Relaxed structures: RbNaLi2Cl6

Hydrostatic pressure was applied to RbNaLi2Cl6. The atoms and the lattice relaxed at each pressure.

RbNaLi2Cl6 (Pmm2), unstable to distortion according to a learned potential, relaxed in PBEsol (VASP):
{"group": "Pmm2", "cell": {"a": 4.815, "b": 10.293, "c": 4.675}, "sites": [["Cl", "1a", 0, 0, 0.5101], ["Cl", "1b", 0, 0.5, 0.5101], ["Cl", "2g", 0, 0.1527, 0.0344], ["Cl", "2h", 0.5, 0.2475, 0.5549], ["Li", "2g", 0, 0.2726, 0.5191], ["Na", "1c", 0.5, 0, 0.8659], ["Rb", "1d", 0.5, 0.5, 0.0212]]}

RbNaLi2Cl6 (Pmm2), at 1.5 GPa, relaxed in PBEsol (VASP):
{"group": "Pmm2", "cell": {"a": 4.757, "b": 9.978, "c": 4.586}, "sites": [["Cl", "1a", 0, 0, 0.5118], ["Cl", "1b", 0, 0.5, 0.5192], ["Cl", "2g", 0, 0.1577, 0.0283], ["Cl", "2h", 0.5, 0.2455, 0.5405], ["Li", "2g", 0, 0.2704, 0.5218], ["Na", "1c", 0.5, 0, 0.887], ["Rb", "1d", 0.5, 0.5, 0.0251]]}

RbNaLi2Cl6 (Pmm2), at 3 GPa, relaxed in PBEsol (VASP) (doubtful):
{"group": "Pmm2", "cell": {"a": 4.737, "b": 9.602, "c": 4.506}, "sites": [["Cl", "1a", 0, 0, 0.5127], ["Cl", "1b", 0, 0.5, 0.5227], ["Cl", "2g", 0, 0.1775, 0.021], ["Cl", "2h", 0.5, 0.2417, 0.5244], ["Li", "2g", 0, 0.2649, 0.5195], ["Na", "1c", 0.5, 0, 0.9359], ["Rb", "1d", 0.5, 0.5, 0.023]]}

RbNaLi2Cl6 (Pmm2), at 4.5 GPa, relaxed in PBEsol (VASP):
{"group": "Pmm2", "cell": {"a": 4.619, "b": 9.129, "c": 4.619}, "sites": [["Cl", "1a", 0, 0, 0.5122], ["Cl", "1b", 0, 0.5, 0.5125], ["Cl", "2g", 0, 0.2248, 0.0122], ["Cl", "2h", 0.5, 0.2249, 0.5123], ["Li", "2g", 0, 0.2537, 0.5121], ["Na", "1c", 0.5, 0, 0.0138], ["Rb", "1d", 0.5, 0.5, 0.0124]]}
